Monoclinic In2Ga2Sb3As from first principles

This crystal was modelled from Ga4P3As (Cm; itself made from GaP by substitution) by replacing P by Sb, then making a 2 + 2 superlattice of Ga and In (100) planes ({0001} on the underlying hexagonal axes).

Method
PBE: plane-wave DFT (VASP), gave the structure
B3LYP: hybrid DFT (VASP), at the PBE geometry
MACE-MPA-0+D3(BJ): machine-learned potential, relaxed for itself

Computing times, on virtual CPUs of a shared server
Method | k-points | One run
PBE (VASP) | 5×3×2 | 5.7 min on 2 CPUs
SCAN (VASP) | 5×3×2 | 11 min on 8 CPUs
B3LYP (VASP) | 3×2×1 | 6.6 min on 8 CPUs
MACE-MPA-0+D3(BJ) | n/a | under 1 s on 1 CPU
One run is the wall time to compute the 16-atom cell from scratch, at fixed geometry with those k-points, plus any analysis of its bands, orbitals and charges, which differs between methods.

The B3LYP k-mesh misses a band edge, which was reached by a step of 0.15 eV along the PBE bands.

Structure
The crystal is monoclinic (Pm). Its primitive cell in POSCAR format:
In2Ga2Sb3As
1.0
0 -4.4701 0
-7.6955 0 -0.0005
-0.015 0 -14.6914
Sb In Ga As
6 4 4 2
Direct
0 0.3317 0.9531
0.5 0.8309 0.4261
0.5 0.1705 0.6869
0 0.67 0.1871
0.5 0.8321 0.946
0 0.3333 0.4199
0 0.346 0.758
0.5 0.1685 0.4952
0.5 0.8235 0.7504
0 0.6637 0.5038
0.5 0.8457 0.2416
0 0.6681 0.0049
0 0.3216 0.2353
0.5 0.1632 0.013
0 0.6667 0.6876
0.5 0.1644 0.187

Stability
At 0 K, MACE-MPA-0+D3(BJ) finds no imaginary vibration in a supercell of 32 atoms.

Properties
Method | Band gap (eV) | Formation energy (eV/atom) | Volume per atom (Å³) | Bulk modulus (GPa)
PBE | 0.00 | −0.126 | 31.59 | n/a
B3LYP | 0.35 | n/a | n/a | n/a
MACE-MPA-0+D3(BJ) | n/a | −0.089 | 30.22 | 50

It has no band gap in PBE.